Relaxed structures: PbSi3C2Ge2

In PbSi3C2Ge2, every Si atom was replaced by Zr, Mo, Hf or Ta. Each began in the structure of PbSi3C2Ge2, and the atoms and the lattice relaxed within its symmetry.

PbZr3C2Ge2 (Cmm2), unstable to distortion according to a learned potential, relaxed in PBE (VASP):
{"group": "Cmm2", "cell": {"a": 6.896, "b": 8.642, "c": 6.067}, "sites": [["C", "4e", 0, 0.3019, 0.2506], ["Ge", "4d", 0.1843, 0, 0.7845], ["Pb", "2a", 0, 0, 0.3555], ["Zr", "2b", 0, 0.5, 0.4518], ["Zr", "4c", 0.25, 0.25, 0.0613]]}

PbMo3C2Ge2 (Cmm2), unstable to distortion according to a learned potential, relaxed in PBE (VASP):
{"group": "Cmm2", "cell": {"a": 6.002, "b": 8.739, "c": 5.782}, "sites": [["C", "4e", 0, 0.3133, 0.2482], ["Ge", "4d", 0.2496, 0, 0.8113], ["Mo", "2b", 0, 0.5, 0.4364], ["Mo", "4c", 0.25, 0.25, 0.0467], ["Pb", "2a", 0, 0, 0.3513]]}

PbHf3C2Ge2 (Cmm2), unstable to distortion according to a learned potential, relaxed in PBE (VASP):
{"group": "Cmm2", "cell": {"a": 6.808, "b": 8.726, "c": 5.997}, "sites": [["C", "4e", 0, 0.304, 0.2485], ["Ge", "4d", 0.1905, 0, 0.7897], ["Hf", "2b", 0, 0.5, 0.4489], ["Hf", "4c", 0.25, 0.25, 0.058], ["Pb", "2a", 0, 0, 0.3587]]}
